Relaxed structures: AlBNP

Biaxial strain was applied to AlBNP in the (0001) plane. Positive strain is tensile. Indices refer to the conventional cell of the ordered crystal (P3m1). The atoms and the rest of the lattice relaxed, so that the only stress is the imposed one.

AlBNP (P3m1), -1.5% biaxial strain in the (0001) plane, relaxed in r2SCAN (VASP):
{"group": "P3m1", "cell": {"a": 3.11, "c": 5.327}, "sites": [["Al", "1b", "1/3", "2/3", 0.0468], ["B", "1a", 0, 0, 0.454], ["N", "1a", 0, 0, 0.1526], ["P", "1b", "1/3", "2/3", 0.5966]]}

AlBNP (P3m1), -1.5% biaxial strain in the (0001) plane, relaxed in PBEsol (Quantum ESPRESSO):
{"group": "P3m1", "cell": {"a": 3.107, "c": 5.331}, "sites": [["Al", "1b", "1/3", "2/3", 0.0454], ["B", "1a", 0, 0, 0.4533], ["N", "1a", 0, 0, 0.1548], ["P", "1b", "1/3", "2/3", 0.5964]]}

AlBNP (P3m1), -1.5% biaxial strain in the (0001) plane, relaxed in vdW-DF3-opt2 (Quantum ESPRESSO):
{"group": "P3m1", "cell": {"a": 3.118, "c": 5.35}, "sites": [["Al", "1b", "1/3", "2/3", 0.0448], ["B", "1a", 0, 0, 0.454], ["N", "1a", 0, 0, 0.1546], ["P", "1b", "1/3", "2/3", 0.5966]]}

AlBNP (P3m1), -0.75% biaxial strain in the (0001) plane, relaxed in r2SCAN (VASP):
{"group": "P3m1", "cell": {"a": 3.134, "c": 5.316}, "sites": [["Al", "1b", "1/3", "2/3", 0.0477], ["B", "1a", 0, 0, 0.4541], ["N", "1a", 0, 0, 0.1518], ["P", "1b", "1/3", "2/3", 0.5964]]}

AlBNP (P3m1), -0.75% biaxial strain in the (0001) plane, relaxed in PBEsol (Quantum ESPRESSO):
{"group": "P3m1", "cell": {"a": 3.131, "c": 5.318}, "sites": [["Al", "1b", "1/3", "2/3", 0.0465], ["B", "1a", 0, 0, 0.4534], ["N", "1a", 0, 0, 0.154], ["P", "1b", "1/3", "2/3", 0.5962]]}

AlBNP (P3m1), -0.75% biaxial strain in the (0001) plane, relaxed in vdW-DF3-opt2 (Quantum ESPRESSO):
{"group": "P3m1", "cell": {"a": 3.142, "c": 5.338}, "sites": [["Al", "1b", "1/3", "2/3", 0.0457], ["B", "1a", 0, 0, 0.4541], ["N", "1a", 0, 0, 0.1538], ["P", "1b", "1/3", "2/3", 0.5964]]}

AlBNP (P3m1), +0.75% biaxial strain in the (0001) plane, relaxed in r2SCAN (VASP):
{"group": "P3m1", "cell": {"a": 3.181, "c": 5.293}, "sites": [["Al", "1b", "1/3", "2/3", 0.0495], ["B", "1a", 0, 0, 0.454], ["N", "1a", 0, 0, 0.1505], ["P", "1b", "1/3", "2/3", 0.596]]}

AlBNP (P3m1), +0.75% biaxial strain in the (0001) plane, relaxed in PBEsol (Quantum ESPRESSO):
{"group": "P3m1", "cell": {"a": 3.178, "c": 5.294}, "sites": [["Al", "1b", "1/3", "2/3", 0.0484], ["B", "1a", 0, 0, 0.4535], ["N", "1a", 0, 0, 0.1524], ["P", "1b", "1/3", "2/3", 0.5957]]}

AlBNP (P3m1), +0.75% biaxial strain in the (0001) plane, relaxed in vdW-DF3-opt2 (Quantum ESPRESSO):
{"group": "P3m1", "cell": {"a": 3.19, "c": 5.316}, "sites": [["Al", "1b", "1/3", "2/3", 0.0475], ["B", "1a", 0, 0, 0.4542], ["N", "1a", 0, 0, 0.1524], ["P", "1b", "1/3", "2/3", 0.5959]]}

AlBNP (P3m1), +1.5% biaxial strain in the (0001) plane, relaxed in r2SCAN (VASP):
{"group": "P3m1", "cell": {"a": 3.205, "c": 5.282}, "sites": [["Al", "1b", "1/3", "2/3", 0.0504], ["B", "1a", 0, 0, 0.4539], ["N", "1a", 0, 0, 0.1499], ["P", "1b", "1/3", "2/3", 0.5959]]}

AlBNP (P3m1), +1.5% biaxial strain in the (0001) plane, relaxed in PBEsol (Quantum ESPRESSO):
{"group": "P3m1", "cell": {"a": 3.202, "c": 5.282}, "sites": [["Al", "1b", "1/3", "2/3", 0.0494], ["B", "1a", 0, 0, 0.4534], ["N", "1a", 0, 0, 0.1517], ["P", "1b", "1/3", "2/3", 0.5955]]}

AlBNP (P3m1), +1.5% biaxial strain in the (0001) plane, relaxed in vdW-DF3-opt2 (Quantum ESPRESSO):
{"group": "P3m1", "cell": {"a": 3.213, "c": 5.305}, "sites": [["Al", "1b", "1/3", "2/3", 0.0484], ["B", "1a", 0, 0, 0.4541], ["N", "1a", 0, 0, 0.1517], ["P", "1b", "1/3", "2/3", 0.5957]]}

AlBNP (P3m1), +1.5% biaxial strain in the (0001) plane, other dimensions held, relaxed in r2SCAN (VASP):
{"group": "P3m1", "cell": {"a": 3.205, "c": 5.305}, "sites": [["Al", "1b", "1/3", "2/3", 0.0501], ["B", "1a", 0, 0, 0.4538], ["N", "1a", 0, 0, 0.1504], ["P", "1b", "1/3", "2/3", 0.5957]]}

AlBNP (P3m1), +1.5% biaxial strain in the (0001) plane, other dimensions held, relaxed in PBEsol (Quantum ESPRESSO):
{"group": "P3m1", "cell": {"a": 3.202, "c": 5.306}, "sites": [["Al", "1b", "1/3", "2/3", 0.0492], ["B", "1a", 0, 0, 0.4533], ["N", "1a", 0, 0, 0.1523], ["P", "1b", "1/3", "2/3", 0.5952]]}

AlBNP (P3m1), +1.5% biaxial strain in the (0001) plane, other dimensions held, relaxed in vdW-DF3-opt2 (Quantum ESPRESSO):
{"group": "P3m1", "cell": {"a": 3.213, "c": 5.327}, "sites": [["Al", "1b", "1/3", "2/3", 0.0482], ["B", "1a", 0, 0, 0.454], ["N", "1a", 0, 0, 0.1523], ["P", "1b", "1/3", "2/3", 0.5955]]}
